Relaxed structures: Sc4Pt2Zn

In Sc4Pt2Zn, one Sc atom in 16 (11-fold site) was replaced by Mg, Ti or Zr. All runs used one cell of 28 atoms, in which the atoms and the lattice relaxed.

Sc4Pt2Zn (R-3m), relaxed in r2SCAN (our DFT code):
{"group": "R-3m", "cell": {"a": 4.618, "c": 22.359}, "sites": [["Pt", "6c", 0, 0, 0.2517], ["Sc", "6c", 0, 0, 0.1283], ["Sc", "6c", 0, 0, 0.38], ["Zn", "3a", 0, 0, 0]]}

Sc4Pt2Zn (R-3m), relaxed in PBEsol (our DFT code):
{"group": "R-3m", "cell": {"a": 4.586, "c": 22.146}, "sites": [["Pt", "6c", 0, 0, 0.2523], ["Sc", "6c", 0, 0, 0.1286], ["Sc", "6c", 0, 0, 0.3803], ["Zn", "3a", 0, 0, 0]]}

Sc4Pt2Zn (R-3m), relaxed in BEEF-vdW (VASP):
{"group": "R-3m", "cell": {"a": 4.656, "c": 22.547}, "sites": [["Pt", "6c", 0, 0, 0.2514], ["Sc", "6c", 0, 0, 0.1284], ["Sc", "6c", 0, 0, 0.3801], ["Zn", "3a", 0, 0, 0]]}

Sc4Pt2Zn (R-3m), relaxed in r2SCAN+SOC (our DFT code):
{"group": "R-3m", "cell": {"a": 4.61, "c": 22.355}, "sites": [["Pt", "6c", 0, 0, 0.2518], ["Sc", "6c", 0, 0, 0.1283], ["Sc", "6c", 0, 0, 0.38], ["Zn", "3a", 0, 0, 0]]}

Sc4Pt2Zn (R-3m), relaxed in HSE06 (our DFT code):
{"group": "R-3m", "cell": {"a": 4.631, "c": 22.35}, "sites": [["Pt", "6c", 0, 0, 0.2524], ["Sc", "6c", 0, 0, 0.1287], ["Sc", "6c", 0, 0, 0.3806], ["Zn", "3a", 0, 0, 0]]}

Mg substituting for Sc (11-fold site) in Sc4Pt2Zn (R-3m), 1 in 16, relaxed in r2SCAN (our DFT code):
{"group": "R3m", "cell": {"a": 9.237, "c": 22.218}, "sites": [["Mg", "3a", 0, 0, 0.1257], ["Pt", "3a", 0, 0, 0.254], ["Pt", "3a", 0, 0, 0.7473], ["Pt", "9b", 0.1669, 0.3338, 0.5859], ["Pt", "9b", 0.1714, 0.3428, 0.0807], ["Sc", "3a", 0, 0, 0.378], ["Sc", "3a", 0, 0, 0.6171], ["Sc", "3a", 0, 0, 0.8711], ["Sc", "9b", 0.0011, 0.5006, 0.6211], ["Sc", "9b", 0.0053, 0.5026, 0.1288], ["Sc", "9b", 0.0125, 0.5063, 0.8704], ["Sc", "9b", 0.168, 0.336, 0.7156], ["Zn", "3a", 0, 0, 0.0002], ["Zn", "9b", 0.1697, 0.3394, 0.333]]}

Mg substituting for Sc (11-fold site) in Sc4Pt2Zn (R-3m), 1 in 16, relaxed in PBEsol (our DFT code):
{"group": "R3m", "cell": {"a": 9.17, "c": 22.027}, "sites": [["Mg", "3a", 0, 0, 0.126], ["Pt", "3a", 0, 0, 0.2545], ["Pt", "3a", 0, 0, 0.7468], ["Pt", "9b", 0.1668, 0.3337, 0.5865], ["Pt", "9b", 0.1717, 0.3434, 0.0802], ["Sc", "3a", 0, 0, 0.3781], ["Sc", "3a", 0, 0, 0.6167], ["Sc", "3a", 0, 0, 0.8707], ["Sc", "9b", 0.0009, 0.5004, 0.6207], ["Sc", "9b", 0.0053, 0.5027, 0.1291], ["Sc", "9b", 0.0125, 0.5062, 0.8702], ["Sc", "9b", 0.1681, 0.3361, 0.716], ["Zn", "3a", 0, 0, 0.9996], ["Zn", "9b", 0.1698, 0.3396, 0.3332]]}

Mg substituting for Sc (11-fold site) in Sc4Pt2Zn (R-3m), 1 in 16, relaxed in BEEF-vdW (VASP):
{"group": "R3m", "cell": {"a": 9.316, "c": 22.42}, "sites": [["Mg", "3a", 0, 0, 0.1262], ["Pt", "3a", 0, 0, 0.254], ["Pt", "3a", 0, 0, 0.7478], ["Pt", "9b", 0.1667, 0.3334, 0.5855], ["Pt", "9b", 0.1718, 0.3437, 0.0809], ["Sc", "3a", 0, 0, 0.3778], ["Sc", "3a", 0, 0, 0.617], ["Sc", "3a", 0, 0, 0.8709], ["Sc", "9b", 0.0013, 0.5006, 0.6208], ["Sc", "9b", 0.0052, 0.5026, 0.1289], ["Sc", "9b", 0.0122, 0.5061, 0.8704], ["Sc", "9b", 0.1679, 0.3359, 0.7158], ["Zn", "3a", 0, 0, 0.0002], ["Zn", "9b", 0.1696, 0.3391, 0.3332]]}

Mg substituting for Sc (11-fold site) in Sc4Pt2Zn (R-3m), 1 in 16, relaxed in r2SCAN+SOC (our DFT code):
{"group": "R3m", "cell": {"a": 9.219, "c": 22.228}, "sites": [["Mg", "3a", 0, 0, 0.1258], ["Pt", "3a", 0, 0, 0.2539], ["Pt", "3a", 0, 0, 0.7473], ["Pt", "9b", 0.1669, 0.3338, 0.5859], ["Pt", "9b", 0.1711, 0.3423, 0.0807], ["Sc", "3a", 0, 0, 0.378], ["Sc", "3a", 0, 0, 0.6171], ["Sc", "3a", 0, 0, 0.8711], ["Sc", "9b", 0.001, 0.5005, 0.621], ["Sc", "9b", 0.0052, 0.5026, 0.1288], ["Sc", "9b", 0.0124, 0.5062, 0.8704], ["Sc", "9b", 0.1681, 0.3361, 0.7156], ["Zn", "3a", 0, 0, 0.0002], ["Zn", "9b", 0.1697, 0.3395, 0.3331]]}

Mg substituting for Sc (11-fold site) in Sc4Pt2Zn (R-3m), 1 in 16, relaxed in HSE06 (our DFT code):
{"group": "R3m", "cell": {"a": 9.271, "c": 22.184}, "sites": [["Mg", "3a", 0, 0, 0.1259], ["Pt", "3a", 0, 0, 0.255], ["Pt", "3a", 0, 0, 0.7466], ["Pt", "9b", 0.167, 0.334, 0.5866], ["Pt", "9b", 0.1713, 0.3427, 0.0801], ["Sc", "3a", 0, 0, 0.3787], ["Sc", "3a", 0, 0, 0.6162], ["Sc", "3a", 0, 0, 0.8706], ["Sc", "9b", 0.0013, 0.5007, 0.6204], ["Sc", "9b", 0.0057, 0.5028, 0.1293], ["Sc", "9b", 0.0135, 0.5067, 0.8699], ["Sc", "9b", 0.1677, 0.3354, 0.7162], ["Zn", "3a", 0, 0, 0.0002], ["Zn", "9b", 0.1694, 0.3387, 0.333]]}

Ti substituting for Sc (11-fold site) in Sc4Pt2Zn (R-3m), 1 in 16, relaxed in r2SCAN (our DFT code):
{"group": "R3m", "cell": {"a": 9.22, "c": 22.261}, "sites": [["Pt", "3a", 0, 0, 0.2467], ["Pt", "3a", 0, 0, 0.7486], ["Pt", "9b", 0.0103, 0.5052, 0.7493], ["Pt", "9b", 0.1669, 0.3339, 0.5851], ["Sc", "3a", 0, 0, 0.3801], ["Sc", "3a", 0, 0, 0.6185], ["Sc", "3a", 0, 0, 0.8725], ["Sc", "9b", 0, 0.5, 0.1286], ["Sc", "9b", 0.0007, 0.5004, 0.3806], ["Sc", "9b", 0.0049, 0.5024, 0.8709], ["Sc", "9b", 0.1672, 0.3345, 0.9539], ["Ti", "3a", 0, 0, 0.1268], ["Zn", "3a", 0, 0, 0.0023], ["Zn", "9b", 0.1678, 0.3356, 0.3331]]}

Ti substituting for Sc (11-fold site) in Sc4Pt2Zn (R-3m), 1 in 16, relaxed in PBEsol (our DFT code):
{"group": "R3m", "cell": {"a": 9.157, "c": 22.037}, "sites": [["Pt", "3a", 0, 0, 0.2475], ["Pt", "3a", 0, 0, 0.7479], ["Pt", "9b", 0.0091, 0.5046, 0.7486], ["Pt", "9b", 0.1671, 0.3342, 0.5858], ["Sc", "3a", 0, 0, 0.3803], ["Sc", "3a", 0, 0, 0.6179], ["Sc", "3a", 0, 0, 0.872], ["Sc", "9b", 0.0006, 0.5003, 0.381], ["Sc", "9b", 0.0009, 0.5004, 0.1289], ["Sc", "9b", 0.0054, 0.5027, 0.8706], ["Sc", "9b", 0.1672, 0.3343, 0.9535], ["Ti", "3a", 0, 0, 0.1271], ["Zn", "3a", 0, 0, 0.0022], ["Zn", "9b", 0.1679, 0.3358, 0.3332]]}

Ti substituting for Sc (11-fold site) in Sc4Pt2Zn (R-3m), 1 in 16, relaxed in BEEF-vdW (VASP):
{"group": "R3m", "cell": {"a": 9.298, "c": 22.442}, "sites": [["Pt", "3a", 0, 0, 0.2466], ["Pt", "3a", 0, 0, 0.7489], ["Pt", "9b", 0.0093, 0.5046, 0.7495], ["Pt", "9b", 0.167, 0.3341, 0.5849], ["Sc", "3a", 0, 0, 0.3803], ["Sc", "3a", 0, 0, 0.6181], ["Sc", "3a", 0, 0, 0.8721], ["Sc", "9b", 0.0004, 0.5002, 0.3809], ["Sc", "9b", 0.0008, 0.5004, 0.1288], ["Sc", "9b", 0.0054, 0.5027, 0.8708], ["Sc", "9b", 0.1672, 0.3343, 0.9537], ["Ti", "3a", 0, 0, 0.127], ["Zn", "3a", 0, 0, 0.0019], ["Zn", "9b", 0.1677, 0.3354, 0.3332]]}

Ti substituting for Sc (11-fold site) in Sc4Pt2Zn (R-3m), 1 in 16, relaxed in r2SCAN+SOC (our DFT code):
{"group": "R3m", "cell": {"a": 9.207, "c": 22.251}, "sites": [["Pt", "3a", 0, 0, 0.2467], ["Pt", "3a", 0, 0, 0.7484], ["Pt", "9b", 0.0102, 0.5051, 0.7492], ["Pt", "9b", 0.1669, 0.3338, 0.5852], ["Sc", "3a", 0, 0, 0.38], ["Sc", "3a", 0, 0, 0.6185], ["Sc", "3a", 0, 0, 0.8724], ["Sc", "9b", 0.0002, 0.5001, 0.1286], ["Sc", "9b", 0.0007, 0.5003, 0.3806], ["Sc", "9b", 0.0046, 0.5023, 0.871], ["Sc", "9b", 0.1672, 0.3344, 0.9538], ["Ti", "3a", 0, 0, 0.1269], ["Zn", "3a", 0, 0, 0.0024], ["Zn", "9b", 0.1679, 0.3358, 0.3331]]}

Ti substituting for Sc (11-fold site) in Sc4Pt2Zn (R-3m), 1 in 16, relaxed in HSE06 (our DFT code):
{"group": "R3m", "cell": {"a": 9.248, "c": 22.239}, "sites": [["Pt", "3a", 0, 0, 0.2469], ["Pt", "3a", 0, 0, 0.7479], ["Pt", "9b", 0.011, 0.5055, 0.7487], ["Pt", "9b", 0.1671, 0.3342, 0.5859], ["Sc", "3a", 0, 0, 0.3806], ["Sc", "3a", 0, 0, 0.6174], ["Sc", "3a", 0, 0, 0.8721], ["Sc", "9b", 0.0007, 0.5003, 0.3815], ["Sc", "9b", 0.0068, 0.5034, 0.8704], ["Sc", "9b", 0.1668, 0.3336, 0.4626], ["Sc", "9b", 0.1673, 0.3347, 0.9533], ["Ti", "3a", 0, 0, 0.1264], ["Zn", "3a", 0, 0, 0.0022], ["Zn", "9b", 0.1683, 0.3365, 0.3332]]}

Zr substituting for Sc (11-fold site) in Sc4Pt2Zn (R-3m), 1 in 16, relaxed in r2SCAN (our DFT code):
{"group": "R3m", "cell": {"a": 9.235, "c": 22.437}, "sites": [["Pt", "3a", 0, 0, 0.2504], ["Pt", "3a", 0, 0, 0.7487], ["Pt", "9b", 0.0067, 0.5033, 0.7494], ["Pt", "9b", 0.1668, 0.3336, 0.5847], ["Sc", "3a", 0, 0, 0.3814], ["Sc", "3a", 0, 0, 0.6212], ["Sc", "3a", 0, 0, 0.8722], ["Sc", "9b", 0.0016, 0.5008, 0.3786], ["Sc", "9b", 0.1672, 0.3344, 0.953], ["Sc", "9b", 0.1683, 0.3367, 0.4614], ["Sc", "9b", 0.1695, 0.3391, 0.2055], ["Zn", "3a", 0, 0, 0.9994], ["Zn", "9b", 0.0027, 0.5013, 0], ["Zr", "3a", 0, 0, 0.1286]]}

Zr substituting for Sc (11-fold site) in Sc4Pt2Zn (R-3m), 1 in 16, relaxed in PBEsol (our DFT code):
{"group": "R3m", "cell": {"a": 9.171, "c": 22.215}, "sites": [["Pt", "3a", 0, 0, 0.2513], ["Pt", "3a", 0, 0, 0.7482], ["Pt", "9b", 0.0065, 0.5033, 0.7488], ["Pt", "9b", 0.1669, 0.3337, 0.5852], ["Sc", "3a", 0, 0, 0.382], ["Sc", "3a", 0, 0, 0.6208], ["Sc", "3a", 0, 0, 0.8719], ["Sc", "9b", 0.0015, 0.5008, 0.379], ["Sc", "9b", 0.1672, 0.3343, 0.9526], ["Sc", "9b", 0.1684, 0.3368, 0.4617], ["Sc", "9b", 0.1696, 0.3392, 0.2051], ["Zn", "3a", 0, 0, 0.9995], ["Zn", "9b", 0.003, 0.5015, 0], ["Zr", "3a", 0, 0, 0.1291]]}

Zr substituting for Sc (11-fold site) in Sc4Pt2Zn (R-3m), 1 in 16, relaxed in BEEF-vdW (VASP):
{"group": "R3m", "cell": {"a": 9.314, "c": 22.61}, "sites": [["Pt", "3a", 0, 0, 0.2503], ["Pt", "3a", 0, 0, 0.749], ["Pt", "9b", 0.0064, 0.5032, 0.7497], ["Pt", "9b", 0.1669, 0.3337, 0.5844], ["Sc", "3a", 0, 0, 0.3819], ["Sc", "3a", 0, 0, 0.621], ["Sc", "3a", 0, 0, 0.8721], ["Sc", "9b", 0.0012, 0.5006, 0.3789], ["Sc", "9b", 0.1672, 0.3345, 0.9528], ["Sc", "9b", 0.1684, 0.3369, 0.4615], ["Sc", "9b", 0.1695, 0.3391, 0.2052], ["Zn", "3a", 0, 0, 0.9994], ["Zn", "9b", 0.0032, 0.5016, 0], ["Zr", "3a", 0, 0, 0.1289]]}

Zr substituting for Sc (11-fold site) in Sc4Pt2Zn (R-3m), 1 in 16, relaxed in r2SCAN+SOC (our DFT code):
{"group": "R3m", "cell": {"a": 9.224, "c": 22.422}, "sites": [["Pt", "3a", 0, 0, 0.2504], ["Pt", "3a", 0, 0, 0.7485], ["Pt", "9b", 0.0066, 0.5033, 0.7492], ["Pt", "9b", 0.1668, 0.3336, 0.5848], ["Sc", "3a", 0, 0, 0.3815], ["Sc", "3a", 0, 0, 0.6212], ["Sc", "3a", 0, 0, 0.8722], ["Sc", "9b", 0.0016, 0.5008, 0.3787], ["Sc", "9b", 0.1672, 0.3344, 0.953], ["Sc", "9b", 0.1683, 0.3366, 0.4614], ["Sc", "9b", 0.1696, 0.3392, 0.2055], ["Zn", "3a", 0, 0, 0.9995], ["Zn", "9b", 0.0028, 0.5014, 0.0001], ["Zr", "3a", 0, 0, 0.1286]]}

Zr substituting for Sc (11-fold site) in Sc4Pt2Zn (R-3m), 1 in 16, relaxed in HSE06 (our DFT code):
{"group": "R3m", "cell": {"a": 9.258, "c": 22.43}, "sites": [["Pt", "3a", 0, 0, 0.2508], ["Pt", "3a", 0, 0, 0.7479], ["Pt", "9b", 0.0073, 0.5037, 0.7487], ["Pt", "9b", 0.1668, 0.3336, 0.5854], ["Sc", "3a", 0, 0, 0.3822], ["Sc", "3a", 0, 0, 0.6204], ["Sc", "3a", 0, 0, 0.8719], ["Sc", "9b", 0.0015, 0.5008, 0.3794], ["Sc", "9b", 0.1673, 0.3345, 0.9524], ["Sc", "9b", 0.1686, 0.3372, 0.4619], ["Sc", "9b", 0.1692, 0.3383, 0.205], ["Zn", "3a", 0, 0, 0.9995], ["Zn", "9b", 0.0021, 0.5011, 0.0001], ["Zr", "3a", 0, 0, 0.1288]]}
